Relaxed structures: ScRuNiSi2

Films of ScRuNiSi2 with (100) faces were cut to different thicknesses. Each has the bulk's composition, and bare surfaces. The in-plane lattice was held at the bulk's, and all atoms relaxed.

ScRuNiSi2 (I-4m2), relaxed in PBEsol:
{"group": "I-4m2", "cell": {"a": 3.836, "c": 9.801}, "sites": [["Ni", "2d", 0, 0.5, 0.75], ["Ru", "2c", 0, 0.5, 0.25], ["Sc", "2a", 0, 0, 0], ["Si", "4e", 0, 0, 0.3805]]}

The (100) surface of ScRuNiSi2 (I-4m2), 5.8 Å film, relaxed in r2SCAN:
15
Lattice="9.8104 0 0 0 3.859 0 0 0 16.8395" pbc="T T F"
Si 8.599 1.93 6.375
Ru 7.344 0 6.473
Si 1.193 1.93 6.451
Ni 2.326 0 6.648
Sc 5.041 1.93 6.75
Si 3.759 0 8.42
Si 6.17 0 8.42
Sc 9.693 0 8.42
Ru 2.458 1.93 8.42
Ni 7.4 1.93 8.42
Sc 5.041 1.93 10.089
Ni 2.326 0 10.192
Ru 7.344 0 10.366
Si 1.193 1.93 10.389
Si 8.599 1.93 10.464

The (100) surface of ScRuNiSi2 (I-4m2), 5.8 Å film, relaxed in PBEsol:
15
Lattice="9.8009 0 0 0 3.8361 0 0 0 16.8395" pbc="T T F"
Si 8.593 1.918 6.387
Ru 7.327 0 6.476
Si 1.188 1.918 6.454
Ni 2.335 0 6.65
Sc 5.03 1.918 6.756
Si 3.765 0 8.42
Si 6.157 0 8.42
Sc 9.691 0 8.42
Ru 2.45 1.918 8.42
Ni 7.397 1.918 8.42
Sc 5.03 1.918 10.083
Ni 2.335 0 10.189
Ru 7.327 0 10.363
Si 1.188 1.918 10.386
Si 8.593 1.918 10.452

The (100) surface of ScRuNiSi2 (I-4m2), 7.7 Å film, relaxed in r2SCAN:
20
Lattice="9.8104 0 0 0 3.859 0 0 0 18.7593" pbc="T T F"
Si 1.2 1.93 6.396
Si 8.57 1.93 6.364
Ru 7.317 0 6.502
Ni 2.316 0 6.629
Sc 5.036 1.93 6.796
Sc 9.755 0 8.287
Si 3.757 0 8.435
Ru 2.487 1.93 8.367
Ni 7.381 1.93 8.415
Si 6.139 0 8.47
Ni 2.476 0 10.344
Si 1.234 1.93 10.29
Si 8.662 1.93 10.324
Ru 7.392 0 10.392
Sc 4.85 1.93 10.473
Sc 0.131 0 11.963
Ni 7.221 1.93 12.13
Ru 2.412 1.93 12.258
Si 3.664 0 12.395
Si 6.105 0 12.363

The (100) surface of ScRuNiSi2 (I-4m2), 7.7 Å film, relaxed in PBEsol:
20
Lattice="9.8009 0 0 0 3.8361 0 0 0 18.7593" pbc="T T F"
Si 1.194 1.918 6.401
Si 8.565 1.918 6.384
Ru 7.302 0 6.518
Ni 2.329 0 6.632
Sc 5.025 1.918 6.809
Sc 9.75 0 8.302
Si 3.761 0 8.443
Ru 2.481 1.918 8.366
Ni 7.374 1.918 8.423
Si 6.125 0 8.482
Ni 2.474 0 10.336
Si 1.224 1.918 10.277
Si 8.661 1.918 10.316
Ru 7.381 0 10.394
Sc 4.85 1.918 10.457
Sc 0.125 0 11.95
Ni 7.23 1.918 12.128
Ru 2.401 1.918 12.242
Si 3.665 0 12.375
Si 6.094 0 12.359

The (100) surface of ScRuNiSi2 (I-4m2), 9.6 Å film, relaxed in r2SCAN:
25
Lattice="9.8104 0 0 0 3.859 0 0 0 20.679" pbc="T T F"
Si 1.207 1.93 6.393
Si 8.574 1.93 6.359
Ru 7.309 0 6.493
Ni 2.32 0 6.637
Sc 5.027 1.93 6.771
Sc 9.768 0 8.281
Si 3.734 0 8.432
Si 6.118 0 8.447
Ru 2.444 1.93 8.396
Ni 7.384 1.93 8.404
Ni 2.456 0 10.34
Ru 7.425 0 10.34
Si 1.199 1.93 10.34
Sc 4.917 1.93 10.34
Si 8.676 1.93 10.34
Si 3.734 0 12.247
Si 6.118 0 12.232
Ru 2.444 1.93 12.283
Ni 7.384 1.93 12.275
Sc 9.768 0 12.398
Sc 5.027 1.93 13.908
Ni 2.32 0 14.042
Ru 7.309 0 14.186
Si 1.207 1.93 14.286
Si 8.574 1.93 14.32

The (100) surface of ScRuNiSi2 (I-4m2), 9.6 Å film, relaxed in PBEsol:
25
Lattice="9.8009 0 0 0 3.8361 0 0 0 20.679" pbc="T T F"
Si 1.2 1.918 6.406
Si 8.568 1.918 6.38
Ru 7.293 0 6.509
Ni 2.329 0 6.65
Sc 5.021 1.918 6.788
Sc 9.761 0 8.303
Si 3.738 0 8.446
Ru 2.438 1.918 8.405
Ni 7.379 1.918 8.412
Si 6.106 0 8.461
Ni 2.451 0 10.34
Ru 7.42 0 10.34
Si 1.191 1.918 10.34
Sc 4.91 1.918 10.34
Si 8.671 1.918 10.34
Si 3.738 0 12.233
Si 6.106 0 12.218
Ru 2.438 1.918 12.274
Ni 7.379 1.918 12.267
Sc 9.761 0 12.376
Sc 5.021 1.918 13.891
Ni 2.329 0 14.029
Ru 7.293 0 14.17
Si 1.2 1.918 14.273
Si 8.568 1.918 14.299

The (100) surface of ScRuNiSi2 (I-4m2), 11.5 Å film, relaxed in r2SCAN:
30
Lattice="9.8104 0 0 0 3.859 0 0 0 22.5988" pbc="T T F"
Si 1.197 1.93 6.399
Si 8.563 1.93 6.356
Ru 7.314 0 6.489
Ni 2.308 0 6.623
Sc 5.027 1.93 6.765
Sc 9.746 0 8.271
Si 3.735 0 8.413
Si 6.114 0 8.441
Ru 2.451 1.93 8.385
Ni 7.386 1.93 8.408
Ni 2.465 0 10.331
Si 1.199 1.93 10.321
Sc 4.93 1.93 10.338
Si 8.657 1.93 10.335
Ru 7.39 0 10.353
Ru 2.485 1.93 12.246
Sc 0.025 0 12.261
Si 3.752 0 12.264
Si 6.104 0 12.278
Ni 7.37 1.93 12.268
Ni 2.481 0 14.191
Ru 7.357 0 14.213
Si 1.209 1.93 14.158
Si 8.64 1.93 14.186
Sc 4.841 1.93 14.328
Sc 0.122 0 15.833
Ni 7.213 1.93 15.976
Ru 2.409 1.93 16.11
Si 3.658 0 16.243
Si 6.102 0 16.2

The (100) surface of ScRuNiSi2 (I-4m2), 11.5 Å film, relaxed in PBEsol:
30
Lattice="9.8009 0 0 0 3.8361 0 0 0 22.5988" pbc="T T F"
Si 1.19 1.918 6.419
Si 8.56 1.918 6.386
Ru 7.299 0 6.515
Ni 2.321 0 6.64
Sc 5.021 1.918 6.79
Sc 9.743 0 8.301
Si 3.741 0 8.433
Ru 2.447 1.918 8.397
Ni 7.379 1.918 8.424
Si 6.102 0 8.463
Ni 2.459 0 10.332
Si 1.189 1.918 10.323
Sc 4.923 1.918 10.349
Si 8.652 1.918 10.343
Ru 7.382 0 10.363
Sc 0.022 0 12.25
Ru 2.482 1.918 12.236
Si 3.752 0 12.256
Si 6.089 0 12.276
Ni 7.359 1.918 12.266
Si 1.202 1.918 14.135
Ni 2.479 0 14.174
Ru 7.348 0 14.202
Si 8.641 1.918 14.165
Sc 4.843 1.918 14.298
Sc 0.12 0 15.809
Ni 7.221 1.918 15.959
Ru 2.399 1.918 16.084
Si 3.66 0 16.213
Si 6.09 0 16.179
